Relaxed structures: Ru2Co5

In Ru2Co5, every Ru atom was replaced by Mn or Fe. Each began in the structure of Ru2Co5, and the atoms and the lattice relaxed within its symmetry.

Ru2Co5 (R-3m), spin-polarized, relaxed in PBEsol:
{"group": "R-3m", "cell": {"a": 2.556, "c": 42.559}, "sites": [["Co", "3a", 0, 0, 0], ["Co", "6c", 0, 0, 0.2874], ["Co", "6c", 0, 0, 0.4249], ["Ru", "6c", 0, 0, 0.141]]}

Mn2Co5 (R-3m), spin-polarized, relaxed in PBEsol:
{"group": "R-3m", "cell": {"a": 2.444, "c": 41.978}, "sites": [["Co", "3a", 0, 0, 0], ["Co", "6c", 0, 0, 0.2856], ["Co", "6c", 0, 0, 0.4287], ["Mn", "6c", 0, 0, 0.1436]]}

Fe2Co5 (R-3m), spin-polarized, relaxed in PBEsol:
{"group": "R-3m", "cell": {"a": 2.451, "c": 42.342}, "sites": [["Co", "3a", 0, 0, 0], ["Co", "6c", 0, 0, 0.286], ["Co", "6c", 0, 0, 0.4279], ["Fe", "6c", 0, 0, 0.1422]]}

Fe2Co5 (R-3m), held on the lattice of Ru2Co5, spin-polarized, relaxed in r2SCAN:
{"group": "R-3m", "cell": {"a": 2.585, "c": 43.196}, "sites": [["Co", "3a", 0, 0, 0], ["Co", "6c", 0, 0, 0.2862], ["Co", "6c", 0, 0, 0.4273], ["Fe", "6c", 0, 0, 0.142]]}

Fe2Co5 (R-3m), held on the lattice of Ru2Co5, spin-polarized, relaxed in PBEsol:
{"group": "R-3m", "cell": {"a": 2.556, "c": 42.559}, "sites": [["Co", "3a", 0, 0, 0], ["Co", "6c", 0, 0, 0.2862], ["Co", "6c", 0, 0, 0.4271], ["Fe", "6c", 0, 0, 0.1418]]}
